Relaxed structures: GaAs

The crystal structure of GaAs was changed from zinc blende to NiAs type, rocksalt or wurtzite. The composition was held, and the atoms and the lattice relaxed within each structure's symmetry.

GaAs (P63/mmc), relaxed in r2SCAN+D3(BJ) (GPAW):
{"group": "P6_3/mmc", "cell": {"a": 3.715, "c": 6.29}, "sites": [["As", "2c", "1/3", "2/3", 0.25], ["Ga", "2a", 0, 0, 0]]}

GaAs (Fm-3m), unstable to distortion according to a learned potential, relaxed in r2SCAN+D3(BJ) (GPAW):
{"group": "Fm-3m", "cell": {"a": 5.302}, "sites": [["As", "4b", 0, 0, 0.5], ["Ga", "4a", 0, 0, 0]]}

GaAs (P63mc), relaxed in r2SCAN+D3(BJ) (GPAW):
{"group": "P6_3mc", "cell": {"a": 3.984, "c": 6.57}, "sites": [["As", "2b", "1/3", "2/3", 0.3739], ["Ga", "2b", "1/3", "2/3", 0.0001]]}
